Crystal record: MnFe3Se4F4 (P3m1)

MnFe3Se4F4 was modelled from MnSeF (P3m1) by replacing 75% of the Mn by Fe in an ordered pattern.

How was it computed?
Structure relaxed by rev-vdW-DF2 in the program VASP. Also run on that structure: the hybrid HSE06 (VASP), r2SCAN+rVV10 (VASP) and TM (VASP).

Computing times, on virtual CPUs of a shared Intel Xeon server
Method | k-points | One run
rev-vdW-DF2 (VASP) | 6×6×6 | 7 min on 16 CPUs
r2SCAN+rVV10 (VASP) | 6×6×6 | 8.4 min on 12 CPUs
TM (VASP) | 6×6×6 | 7.1 min on 12 CPUs
HSE06 (VASP) | 3×3×3 | 31 min on 16 CPUs
One run is the wall time to compute the 12-atom cell from scratch, at fixed geometry with those k-points, plus any analysis of its bands, orbitals and charges, which differs between methods.

A machine-learned potential finds that this structure, once disturbed, distorts and gains at least 61 meV per atom. The formation energy's elemental references include antiferromagnetic fcc Mn. TM is Tao and Mo's meta-GGA, which comes from an expansion of the density matrix. The density of states is a broadened average over interpolated bands, and can be 20% or more from the value at the Fermi level itself. The spins were started parallel, and another order may lie lower.

Where are the atoms?
The crystal is trigonal, P3m1 (No. 156), with a = 6.391 Å, c = 5.470 Å. Its sites are F 3d (0.0071, 0.5036, 0.183), 1a (0, 0, 0.176); Fe 3d (0.3369, 0.1684, 0.981); Mn 1b (1/3, 2/3, 0.997); Se 1c (2/3, 1/3, 0.698), 3d (0.1679, 0.3359, 0.700).

What does the calculation predict?
Property | Method and value
Formation energy (eV/atom) | rev-vdW-DF2 gives −0.977
Spin moment per atom (μB) | rev-vdW-DF2 gives 0.97, HSE06 gives 1.42, r2SCAN+rVV10 gives 1.25, TM gives 1.08
Volume per atom (Å³) | rev-vdW-DF2 gives 16.13
Density of states within 0.4 eV of E_F (states/eV per atom) | rev-vdW-DF2 gives 0.93, r2SCAN+rVV10 gives 0.54, TM gives 0.74

It has no band gap in rev-vdW-DF2, and the states at the Fermi level are mainly Fe d. PBEsol+DMFT in the program w2dynamics has no result, as it moved more charge than its fixed density allows.